Relaxed structures: Pb2SSe

Films of Pb2SSe with (10-10) faces were cut to different thicknesses. Each has the bulk's composition, and bare surfaces. Indices refer to the conventional cell of the ordered crystal (R-3m). On the cubic axes of the simpler crystal in which S and Se aren't told apart, (10-10) is of the type {211}. The in-plane lattice was held at the bulk's, and all atoms relaxed.

Pb2SSe (R-3m), relaxed in PBEsol:
{"group": "R-3m", "cell": {"a": 4.243, "c": 41.573}, "sites": [["Pb", "3a", 0, 0, 0], ["Pb", "3b", 0, 0, 0.5], ["Pb", "6c", 0, 0, 0.2468], ["S", "6c", 0, 0, 0.1265], ["Se", "6c", 0, 0, 0.3765]]}

The (10-10) surface of Pb2SSe (R-3m), 3.7 Å film, relaxed in PBEsol:
24
Lattice="4.2434 0 0 0 41.5732 0 0 0 15.4499" pbc="T T F"
Pb 0 38.494 5.989
Pb 2.122 23.424 6.337
Pb 2.122 14.013 6.396
Pb 2.122 34.478 6.469
Se 2.122 40.445 6.551
Se 0 12.052 6.723
Pb 2.122 2.627 6.804
S 2.122 36.938 7.115
S 0 21.842 7.325
S 2.122 5.064 7.517
Pb 0 6.929 7.725
Pb 0 27.715 7.725
Se 2.122 29.749 7.696
Se 2.122 25.682 7.754
S 2.122 8.794 7.933
S 0 33.589 8.125
S 2.122 18.493 8.335
Pb 2.122 11.231 8.646
Se 0 1.805 8.727
Se 2.122 14.986 8.898
Pb 2.122 20.953 8.981
Pb 2.122 32.007 9.113
Pb 2.122 41.418 9.054
Pb 0 16.937 9.461

The (10-10) surface of Pb2SSe (R-3m), 4.9 Å film, relaxed in PBEsol:
32
Lattice="4.2434 0 0 0 41.5732 0 0 0 16.6749" pbc="T T F"
Pb 2.122 4.304 6.572
Se 0 2.346 6.714
Pb 2.122 35.296 6.821
Se 0 12.843 6.923
Pb 2.122 14.798 6.946
Se 2.122 38.47 6.868
S 2.122 7.375 7.041
Pb 2.122 24.998 7.178
S 0 33.537 7.215
Se 2.122 28.186 7.339
Pb 2.122 10.123 7.389
S 0 23.221 7.433
Pb 2.122 41.337 7.427
S 2.122 17.864 7.557
Pb 2.122 20.611 7.898
Pb 2.122 31.051 7.891
Pb 0 7.105 8.777
Pb 0 38.238 8.783
S 0 9.852 9.118
S 2.122 4.494 9.242
Pb 0 27.952 9.248
Pb 0 17.592 9.286
Se 0 41.103 9.336
Pb 0 2.717 9.497
S 2.122 35.752 9.46
S 0 20.341 9.634
Pb 0 12.917 9.729
Se 2.122 14.873 9.752
Se 0 30.818 9.807
Pb 0 33.993 9.854
Se 2.122 25.369 9.961
Pb 0 23.412 10.103

The (10-10) surface of Pb2SSe (R-3m), 6.1 Å film, relaxed in PBEsol:
40
Lattice="4.2434 0 0 0 41.5732 0 0 0 17.8999" pbc="T T F"
S 2.122 8.145 6.173
Se 2.122 40.122 6.401
Pb 2.122 23.86 6.472
S 2.122 18.754 6.949
Se 2.122 30.739 6.954
Pb 0 6.704 7.116
Pb 0 28.891 7.143
Pb 0 38.418 7.087
Pb 2.122 3.795 7.195
Pb 2.122 33.942 7.23
Pb 2.122 14.537 7.516
S 0 22.588 7.736
Se 0 12.659 7.837
Se 2.122 26.206 7.757
Pb 0 17.398 7.888
Se 0 2.093 8.046
Pb 2.122 10.183 7.972
S 2.122 36.22 8.604
S 0 33.064 8.765
Pb 2.122 0 8.95
Pb 2.122 20.787 8.95
S 0 8.509 9.135
S 2.122 5.354 9.296
Pb 2.122 31.39 9.928
Se 0 39.48 9.854
Pb 0 24.175 10.012
Se 2.122 15.367 10.143
Se 0 28.914 10.063
S 0 18.985 10.164
Pb 2.122 27.037 10.384
Pb 2.122 7.631 10.67
Pb 2.122 37.778 10.705
Pb 0 3.155 10.813
Pb 0 12.683 10.757
Pb 0 34.869 10.784
Se 2.122 10.834 10.946
S 2.122 22.819 10.951
Pb 2.122 17.713 11.428
Se 2.122 1.451 11.499
S 2.122 33.428 11.727
